Relaxed structures: Li9Ge4

A uniaxial stress strained Li9Ge4 along [0001]. Positive strain is tensile. The atoms and the rest of the lattice relaxed, so that the only stress is the imposed one.

Li9Ge4 (P63/mmc), -2.4% uniaxial strain along [0001], relaxed in PBE (GPAW):
{"group": "P6_3/mmc", "cell": {"a": 4.472, "c": 23.224}, "sites": [["Ge", "4e", 0, 0, 0.0553], ["Ge", "4f", "1/3", "2/3", 0.1985], ["Li", "2d", "1/3", "2/3", 0.75], ["Li", "4e", 0, 0, 0.1763], ["Li", "4f", "1/3", "2/3", 0.0928], ["Li", "4f", "1/3", "2/3", 0.517], ["Li", "4f", "1/3", "2/3", 0.6312]]}

Li9Ge4 (P63/mmc), -1.2% uniaxial strain along [0001], relaxed in PBE (GPAW):
{"group": "P6_3/mmc", "cell": {"a": 4.473, "c": 23.51}, "sites": [["Ge", "4e", 0, 0, 0.0549], ["Ge", "4f", "1/3", "2/3", 0.1989], ["Li", "2d", "1/3", "2/3", 0.75], ["Li", "4e", 0, 0, 0.1765], ["Li", "4f", "1/3", "2/3", 0.093], ["Li", "4f", "1/3", "2/3", 0.517], ["Li", "4f", "1/3", "2/3", 0.6313]]}

Li9Ge4 (P63/mmc), +1.2% uniaxial strain along [0001], relaxed in PBE (GPAW):
{"group": "P6_3/mmc", "cell": {"a": 4.477, "c": 24.081}, "sites": [["Ge", "4e", 0, 0, 0.054], ["Ge", "4f", "1/3", "2/3", 0.1996], ["Li", "2d", "1/3", "2/3", 0.75], ["Li", "4e", 0, 0, 0.1772], ["Li", "4f", "1/3", "2/3", 0.0933], ["Li", "4f", "1/3", "2/3", 0.5171], ["Li", "4f", "1/3", "2/3", 0.6319]]}

Li9Ge4 (P63/mmc), +2.4% uniaxial strain along [0001], relaxed in PBE (GPAW):
{"group": "P6_3/mmc", "cell": {"a": 4.478, "c": 24.366}, "sites": [["Ge", "4e", 0, 0, 0.0534], ["Ge", "4f", "1/3", "2/3", 0.1999], ["Li", "2d", "1/3", "2/3", 0.75], ["Li", "4e", 0, 0, 0.178], ["Li", "4f", "1/3", "2/3", 0.0933], ["Li", "4f", "1/3", "2/3", 0.5173], ["Li", "4f", "1/3", "2/3", 0.6325]]}

Li9Ge4 (P63/mmc), +2.4% uniaxial strain along [0001], other dimensions held, relaxed in PBE (GPAW):
{"group": "P6_3/mmc", "cell": {"a": 4.475, "c": 24.366}, "sites": [["Ge", "4e", 0, 0, 0.0534], ["Ge", "4f", "1/3", "2/3", 0.1999], ["Li", "2d", "1/3", "2/3", 0.75], ["Li", "4e", 0, 0, 0.178], ["Li", "4f", "1/3", "2/3", 0.0933], ["Li", "4f", "1/3", "2/3", 0.5173], ["Li", "4f", "1/3", "2/3", 0.6325]]}
